Relaxed structures: GdPd2In

Films of GdPd2In with (110) faces were cut to different thicknesses. Each has the bulk's composition, and bare surfaces. The in-plane lattice was held at the bulk's, and all atoms relaxed.

The (110) surface of GdPd2In (Fm-3m), 4.8 Å film, spin-polarized, relaxed in PBEsol:
8
Lattice="4.7586 0 0 0 6.7297 0 0 0 15.3794" pbc="T T F"
Gd 2.379 3.365 6.332
In 2.379 0 6.596
Pd 0 1.455 6.756
Pd 0 5.275 6.756
Pd 2.379 1.91 8.624
Pd 2.379 4.82 8.624
In 0 3.365 8.784
Gd 0 0 9.047

The (110) surface of GdPd2In (Fm-3m), 7.1 Å film, spin-polarized, relaxed in PBEsol:
12
Lattice="4.7586 0 0 0 6.7297 0 0 0 17.7588" pbc="T T F"
Gd 2.379 3.365 6.383
In 2.379 0 6.568
Pd 0 1.562 6.65
Pd 0 5.168 6.65
Gd 0 0 8.879
Pd 2.379 1.887 8.879
In 0 3.365 8.879
Pd 2.379 4.843 8.879
Pd 0 1.562 11.109
Pd 0 5.168 11.109
In 2.379 0 11.191
Gd 2.379 3.365 11.376

The (110) surface of GdPd2In (Fm-3m), 9.5 Å film, spin-polarized, relaxed in PBEsol:
16
Lattice="4.7586 0 0 0 6.7297 0 0 0 20.1381" pbc="T T F"
Gd 2.379 3.365 6.282
In 2.379 0 6.478
Pd 0 1.48 6.661
Pd 0 5.25 6.661
Pd 2.379 1.844 8.624
Pd 2.379 4.886 8.624
In 0 3.365 8.743
Gd 0 0 9.002
Gd 2.379 3.365 11.136
In 2.379 0 11.395
Pd 0 1.521 11.515
Pd 0 5.209 11.515
Pd 2.379 1.885 13.477
Pd 2.379 4.844 13.477
In 0 3.365 13.66
Gd 0 0 13.856
